Relaxed structures: Li4CuCoO4

Biaxial strain was applied to Li4CuCoO4 in the (001) plane. Positive strain is tensile. Indices refer to the conventional cell of the ordered crystal (P2/m). The atoms and the rest of the lattice relaxed, so that the only stress is the imposed one.

Li4CuCoO4 (P2/m), -1% biaxial strain in the (001) plane, spin-polarized, relaxed in PBE (VASP):
{"group": "P2/m", "cell": {"a": 5.23, "b": 2.784, "c": 6.714, "beta": 105.23}, "sites": [["Co", "1f", 0, 0.5, 0.5], ["Cu", "1a", 0, 0, 0], ["Li", "2m", 0.3519, 0, 0.3213], ["Li", "2n", 0.3473, 0.5, 0.8311], ["O", "2m", 0.2465, 0, 0.5934], ["O", "2n", 0.2716, 0.5, 0.1028]]}

Li4CuCoO4 (P2/m), -0.5% biaxial strain in the (001) plane, spin-polarized, relaxed in PBE (VASP):
{"group": "P2/m", "cell": {"a": 5.257, "b": 2.798, "c": 6.695, "beta": 105.42}, "sites": [["Co", "1f", 0, 0.5, 0.5], ["Cu", "1a", 0, 0, 0], ["Li", "2m", 0.3524, 0, 0.3209], ["Li", "2n", 0.3478, 0.5, 0.8309], ["O", "2m", 0.2457, 0, 0.5925], ["O", "2n", 0.2712, 0.5, 0.1023]]}

Li4CuCoO4 (P2/m), +0.5% biaxial strain in the (001) plane, spin-polarized, relaxed in PBE (VASP):
{"group": "P2/m", "cell": {"a": 5.31, "b": 2.826, "c": 6.659, "beta": 105.77}, "sites": [["Co", "1f", 0, 0.5, 0.5], ["Cu", "1a", 0, 0, 0], ["Li", "2m", 0.3533, 0, 0.32], ["Li", "2n", 0.3485, 0.5, 0.8306], ["O", "2m", 0.2439, 0, 0.5906], ["O", "2n", 0.2704, 0.5, 0.1015]]}

Li4CuCoO4 (P2/m), +1% biaxial strain in the (001) plane, spin-polarized, relaxed in PBE (VASP):
{"group": "P2/m", "cell": {"a": 5.336, "b": 2.84, "c": 6.641, "beta": 105.94}, "sites": [["Co", "1f", 0, 0.5, 0.5], ["Cu", "1a", 0, 0, 0], ["Li", "2m", 0.3536, 0, 0.3195], ["Li", "2n", 0.349, 0.5, 0.8303], ["O", "2m", 0.243, 0, 0.5899], ["O", "2n", 0.27, 0.5, 0.101]]}

Li4CuCoO4 (P2/m), +1% biaxial strain in the (001) plane, other dimensions held, spin-polarized, relaxed in PBE (VASP):
{"group": "P2/m", "cell": {"a": 5.337, "b": 2.84, "c": 6.681, "beta": 105.76}, "sites": [["Co", "1f", 0, 0.5, 0.5], ["Cu", "1a", 0, 0, 0], ["Li", "2m", 0.3527, 0, 0.3194], ["Li", "2n", 0.3487, 0.5, 0.8306], ["O", "2m", 0.2427, 0, 0.5899], ["O", "2n", 0.2697, 0.5, 0.101]]}
